Relaxed structures: Na6BiSbO8

Biaxial strain was applied to Na6BiSbO8 in the (100) plane. Positive strain is tensile. Indices refer to the conventional cell of the ordered crystal (P2). The atoms and the rest of the lattice relaxed, so that the only stress is the imposed one.

Na6BiSbO8 (P2), -1.5% biaxial strain in the (100) plane, relaxed in PBEsol (VASP):
{"group": "P2", "cell": {"a": 5.596, "b": 6.557, "c": 5.751, "beta": 109.28}, "sites": [["Bi", "1a", 0, 0.1321, 0], ["Na", "1a", 0, 0.6184, 0], ["Na", "1b", 0, 0.4089, 0.5], ["Na", "1b", 0, 0.8715, 0.5], ["Na", "1c", 0.5, 0.3834, 0], ["Na", "1d", 0.5, 0.1268, 0.5], ["Na", "1d", 0.5, 0.6085, 0.5], ["O", "2e", 0.2164, 0.3456, 0.2392], ["O", "2e", 0.2607, 0.8923, 0.2056], ["O", "2e", 0.2638, 0.0932, 0.7961], ["O", "2e", 0.2889, 0.6621, 0.773], ["Sb", "1c", 0.5, 0.864, 0]]}

Na6BiSbO8 (P2), -3% biaxial strain in the (100) plane, relaxed in PBEsol (VASP):
{"group": "P2", "cell": {"a": 5.625, "b": 6.457, "c": 5.663, "beta": 108.86}, "sites": [["Bi", "1a", 0, 0.1324, 0], ["Na", "1a", 0, 0.6194, 0], ["Na", "1b", 0, 0.4105, 0.5], ["Na", "1b", 0, 0.8707, 0.5], ["Na", "1c", 0.5, 0.3823, 0], ["Na", "1d", 0.5, 0.1278, 0.5], ["Na", "1d", 0.5, 0.6058, 0.5], ["O", "2e", 0.217, 0.3476, 0.2398], ["O", "2e", 0.2601, 0.8909, 0.2083], ["O", "2e", 0.2646, 0.0951, 0.7937], ["O", "2e", 0.2885, 0.6601, 0.7722], ["Sb", "1c", 0.5, 0.8638, 0]]}

Na6BiSbO8 (P2), -4.5% biaxial strain in the (100) plane, relaxed in PBEsol (VASP):
{"group": "P2", "cell": {"a": 5.575, "b": 6.358, "c": 5.655, "beta": 108.45}, "sites": [["Bi", "1a", 0, 0.8673, 0], ["Na", "1a", 0, 0.3796, 0], ["Na", "1b", 0, 0.6188, 0.5], ["Na", "1c", 0.5, 0.1304, 0], ["Na", "1c", 0.5, 0.5883, 0], ["Na", "1d", 0.5, 0.3965, 0.5], ["Na", "1d", 0.5, 0.8709, 0.5], ["O", "2e", 0.2088, 0.9032, 0.7348], ["O", "2e", 0.2111, 0.1104, 0.2597], ["O", "2e", 0.2284, 0.3419, 0.712], ["O", "2e", 0.2402, 0.6504, 0.2177], ["Sb", "1b", 0, 0.1364, 0.5]]}

Na6BiSbO8 (P2), -4.5% biaxial strain in the (100) plane, other dimensions held, relaxed in PBEsol (VASP):
{"group": "P2", "cell": {"a": 5.54, "b": 6.358, "c": 5.575, "beta": 108.89}, "sites": [["Bi", "1a", 0, 0.1346, 0], ["Na", "1a", 0, 0.6201, 0], ["Na", "1b", 0, 0.4101, 0.5], ["Na", "1b", 0, 0.8696, 0.5], ["Na", "1c", 0.5, 0.3816, 0], ["Na", "1d", 0.5, 0.1286, 0.5], ["Na", "1d", 0.5, 0.6045, 0.5], ["O", "2e", 0.2217, 0.3513, 0.2411], ["O", "2e", 0.2597, 0.8899, 0.212], ["O", "2e", 0.2642, 0.0966, 0.7896], ["O", "2e", 0.2844, 0.6566, 0.7708], ["Sb", "1c", 0.5, 0.8622, 0]]}
